Relaxed structures: NiSi

One point defect at a time was put into NiSi: Ni-on-Si antisite; Ni vacancy. The perfect cell has 32 atoms. Its lattice was held, and the atoms relaxed.

A neutral Ni-on-Si antisite in NiSi (P213), 32-atom cell, relaxed in PBEsol (VASP):
{"group": "R3", "cell": {"a": 12.641, "c": 7.741}, "sites": [["Ni", "3a", 0, 0, 0.1461], ["Ni", "3a", 0, 0, 0.8296], ["Ni", "9b", 0.0092, 0.6361, 0.3786], ["Ni", "9b", 0.0172, 0.1392, 0.3964], ["Ni", "9b", 0.033, 0.2146, 0.7205], ["Ni", "9b", 0.1662, 0.8328, 0.1841], ["Ni", "9b", 0.1738, 0.4541, 0.7093], ["Si", "9b", 0.0014, 0.5052, 0.1543], ["Si", "9b", 0.0484, 0.8625, 0.9602], ["Si", "9b", 0.0525, 0.3549, 0.9488], ["Si", "9b", 0.1387, 0.1204, 0.6163], ["Si", "9b", 0.1591, 0.6971, 0.9396]]}
